Relaxed structures: CuVO3

Films of CuVO3 with (010) faces were cut to different thicknesses. Each has the bulk's composition, and bare surfaces. Indices refer to the conventional cell of the ordered crystal (Cm). The in-plane lattice was held at the bulk's, and all atoms relaxed.

CuVO3 (Cm), relaxed in PBEsol:
{"group": "Cm", "cell": {"a": 10.822, "b": 3.138, "c": 4.759, "beta": 112.39}, "sites": [["Cu", "2a", 0.0019, 0, 0.9835], ["O", "2a", 0.1869, 0, 0.0955], ["O", "2a", 0.3687, 0.5, 0.5646], ["O", "2a", 0.4475, 0, 0.1701], ["V", "2a", 0.3403, 0, 0.3518]]}

The (010) surface of CuVO3 (Cm), 6.3 Å film, relaxed in PBEsol:
20
Lattice="10.028 0.0004 0 -0.3052 4.7485 0 0 0 17.7069" pbc="T T F"
O 3.004 2.637 6.208
O 6.04 0.851 6.568
O 0.879 1.001 6.628
V 1.409 2.564 6.644
Cu 4.654 2.043 6.674
O 7.915 4.298 7.752
V 6.282 4.667 7.856
Cu -0.286 4.606 7.975
O 5.301 3.271 8.059
O 1.127 3.221 8.256
O 6.294 0.847 9.451
O 0.439 0.897 9.647
Cu 4.88 2.232 9.732
V 1.421 2.293 9.85
O 3.054 1.923 9.955
Cu 9.516 4.417 11.033
V 6.576 0.19 11.063
O 0.874 3.225 11.139
O 5.741 3.376 11.079
O 8.171 0.263 11.499

The (010) surface of CuVO3 (Cm), 7.8 Å film, spin-polarized, relaxed in PBEsol:
25
Lattice="10.028 0.0004 0 -0.3052 4.7485 0 0 0 19.2759" pbc="T T F"
O 3.052 2.603 6.162
O 0.923 0.906 6.536
V 1.447 2.478 6.554
O 6.154 1.019 6.726
Cu 4.71 2.128 6.72
O 7.875 4.311 7.909
Cu 9.691 4.639 7.873
V 6.578 0.028 8.029
O 1.027 3.208 8.142
O 5.221 3.409 8.077
O 0.442 0.874 9.638
O 6.281 0.861 9.638
O 3.007 1.792 9.638
V 1.419 2.242 9.638
Cu 4.852 2.241 9.638
O 1.027 3.208 11.134
V 6.578 0.028 11.246
O 5.221 3.409 11.198
O 7.875 4.311 11.367
Cu 9.691 4.639 11.403
O 6.154 1.019 12.55
Cu 4.71 2.128 12.556
O 0.923 0.906 12.74
V 1.447 2.478 12.721
O 3.052 2.603 13.114

The (010) surface of CuVO3 (Cm), 9.4 Å film, relaxed in PBEsol:
30
Lattice="10.028 0.0004 0 -0.3052 4.7485 0 0 0 20.8448" pbc="T T F"
O 2.99 2.672 6.206
O 6.065 0.94 6.618
O 0.847 1.062 6.632
V 1.397 2.616 6.644
Cu 4.634 2.075 6.66
O 7.905 4.327 7.755
V 6.281 4.72 7.895
O 5.29 3.327 8.022
Cu 9.709 4.672 7.979
O 1.096 3.307 8.26
O 6.301 0.8 9.541
Cu 4.893 2.19 9.594
O 0.466 0.955 9.671
O 3.046 1.828 9.687
V 1.472 2.312 9.767
V 6.333 4.686 11.077
O 5.327 3.33 11.174
O 7.908 4.203 11.158
O 1.134 3.174 11.304
Cu -0.274 4.564 11.251
O 6.263 0.933 12.585
O 0.428 0.953 12.822
V 1.42 2.346 12.95
Cu 4.848 2.298 12.866
O 3.043 1.952 13.09
V 6.563 0.242 14.201
O 0.899 3.314 14.227
O 5.708 3.436 14.213
Cu 9.496 4.449 14.185
O 8.157 0.298 14.639

The (010) surface of CuVO3 (Cm), 11.0 Å film, relaxed in PBEsol:
35
Lattice="10.028 0.0004 0 -0.3052 4.7485 0 0 0 22.4138" pbc="T T F"
O 3.019 2.673 6.177
O 0.898 1.005 6.536
V 1.412 2.578 6.551
O 6.092 1.023 6.747
Cu 4.656 2.15 6.737
O 7.868 4.307 7.842
Cu 9.676 4.667 7.819
V 6.57 0.025 8.019
O 5.221 3.414 8.116
O 1.044 3.266 8.153
O 0.466 0.916 9.56
O 3.027 1.844 9.599
O 6.322 0.857 9.659
Cu 4.868 2.211 9.67
V 1.444 2.291 9.656
O 1.076 3.174 11.207
O 5.373 3.362 11.207
O 7.945 4.232 11.207
Cu -0.248 4.675 11.207
V 6.372 4.728 11.207
Cu 4.868 2.211 12.744
O 6.322 0.857 12.754
O 3.027 1.844 12.815
V 1.444 2.291 12.758
O 0.466 0.916 12.853
O 1.044 3.266 14.26
O 5.221 3.414 14.298
V 6.57 0.025 14.395
O 7.868 4.307 14.572
Cu 9.676 4.667 14.595
O 6.092 1.023 15.667
Cu 4.656 2.15 15.677
O 0.898 1.005 15.878
V 1.412 2.578 15.863
O 3.019 2.673 16.236
